Relaxed structures: TaVPt14

One point defect at a time was put into TaVPt14: Pt vacancy (site 2 of 5); V-on-Pt antisite (site 5 of 5). The perfect cell has 32 atoms. Its lattice was held, and the atoms relaxed.

TaVPt14 (P4/mmm), relaxed in r2SCAN:
{"group": "P4/mmm", "cell": {"a": 5.541, "c": 7.932}, "sites": [["Pt", "1b", 0, 0, 0.5], ["Pt", "1d", 0.5, 0.5, 0.5], ["Pt", "2e", 0, 0.5, 0.5], ["Pt", "2f", 0, 0.5, 0], ["Pt", "8r", 0.2518, 0.2518, 0.2401], ["Ta", "1a", 0, 0, 0], ["V", "1c", 0.5, 0.5, 0]]}

TaVPt14 (P4/mmm), relaxed in PBEsol:
{"group": "P4/mmm", "cell": {"a": 5.515, "c": 7.877}, "sites": [["Pt", "1b", 0, 0, 0.5], ["Pt", "1d", 0.5, 0.5, 0.5], ["Pt", "2e", 0, 0.5, 0.5], ["Pt", "2f", 0, 0.5, 0], ["Pt", "8r", 0.2518, 0.2518, 0.2411], ["Ta", "1a", 0, 0, 0], ["V", "1c", 0.5, 0.5, 0]]}

A neutral Pt vacancy (site 2 of 5) in TaVPt14 (P4/mmm), 32-atom cell, relaxed in r2SCAN:
{"group": "I4/mmm", "cell": {"a": 7.837, "c": 15.864}, "sites": [["Pt", "2a", 0, 0, 0], ["Pt", "4c", 0, 0.5, 0], ["Pt", "8f", 0.25, 0.25, 0.25], ["Pt", "8h", 0.248, 0.248, 0], ["Pt", "16n", 0, 0.2442, 0.3735], ["Pt", "16n", 0, 0.2507, 0.1304], ["Ta", "4d", 0, 0.5, 0.25], ["V", "4e", 0, 0, 0.2535]]}

A neutral Pt vacancy (site 2 of 5) in TaVPt14 (P4/mmm), 32-atom cell, relaxed in PBEsol:
{"group": "I4/mmm", "cell": {"a": 7.799, "c": 15.755}, "sites": [["Pt", "2a", 0, 0, 0], ["Pt", "4c", 0, 0.5, 0], ["Pt", "8f", 0.25, 0.25, 0.25], ["Pt", "8h", 0.2489, 0.2489, 0], ["Pt", "16n", 0, 0.2444, 0.3738], ["Pt", "16n", 0, 0.2502, 0.1296], ["Ta", "4d", 0, 0.5, 0.25], ["V", "4e", 0, 0, 0.2529]]}

A neutral V-on-Pt antisite (site 5 of 5) in TaVPt14 (P4/mmm), 32-atom cell, spin-polarized, relaxed in r2SCAN:
32
Lattice="-5.5415 5.5415 0 -5.5415 -5.5415 0 5.5415 0 7.9318" pbc="T T T"
Pt -5.452 -2.843 0.018
Ta -5.552 -0.01 0.011
Pt -2.797 0.015 0.017
Pt -8.385 0.089 0.018
Pt -5.526 2.745 0.017
V -2.771 2.77 0.016
Pt -4.133 -1.47 1.911
Pt -6.936 -1.394 1.86
Pt -1.394 -1.394 1.893
Pt -7.011 1.408 1.911
Pt -4.154 1.388 1.935
Pt -1.299 1.367 1.901
Pt -4.175 4.243 1.901
V -4.13 -4.13 2.233
Pt -5.551 -2.764 3.941
Pt -2.797 -2.797 3.927
Pt -8.305 -0.01 3.941
Pt -2.769 0.004 3.943
Pt 0.028 0.028 3.922
Pt -5.537 2.773 3.943
Pt -2.757 2.784 3.943
Pt -5.553 -0.012 3.954
Pt -1.399 -4.127 6.016
Pt -4.127 -1.399 6.016
Pt -1.389 -1.389 6.024
Pt 1.371 -1.388 6.013
Pt -4.149 1.393 5.978
Pt -1.388 1.371 6.013
Pt 1.389 1.389 6.026
Pt -1.394 4.148 6.05
V -2.759 2.783 7.889
Ta -0.029 5.513 7.863

A neutral V-on-Pt antisite (site 5 of 5) in TaVPt14 (P4/mmm), 32-atom cell, spin-polarized, relaxed in PBEsol:
32
Lattice="-5.5148 5.5148 0 -5.5148 -5.5148 0 5.5148 0 7.8773" pbc="T T T"
Pt -5.431 -2.825 0.016
Ta -5.523 -0.008 0.016
Pt -2.779 0.025 0.019
Pt -8.34 0.083 0.016
Pt -5.49 2.735 0.019
V -2.762 2.752 0.011
Pt -6.909 -1.394 1.85
Pt -4.104 -1.468 1.891
Pt -1.385 -1.385 1.883
Pt -6.983 1.411 1.891
Pt -4.124 1.39 1.925
Pt -1.306 1.368 1.889
Pt -4.147 4.209 1.889
V -4.122 -4.122 2.207
Pt -5.521 -2.753 3.911
Pt -2.784 -2.784 3.897
Pt -8.267 -0.006 3.911
Pt -5.529 -0.014 3.924
Pt -2.756 -0.002 3.922
Pt 0.024 0.024 3.897
Pt -5.517 2.759 3.922
Pt -2.744 2.77 3.921
Pt -4.125 1.39 5.939
Pt -1.397 -4.107 5.974
Pt -4.107 -1.397 5.974
Pt -1.387 -1.387 5.99
Pt 1.371 -1.381 5.974
Pt -1.381 1.371 5.974
Pt 1.386 1.386 5.983
Pt -1.396 4.119 6.008
V -2.736 2.778 7.822
Ta -0.024 5.491 7.816
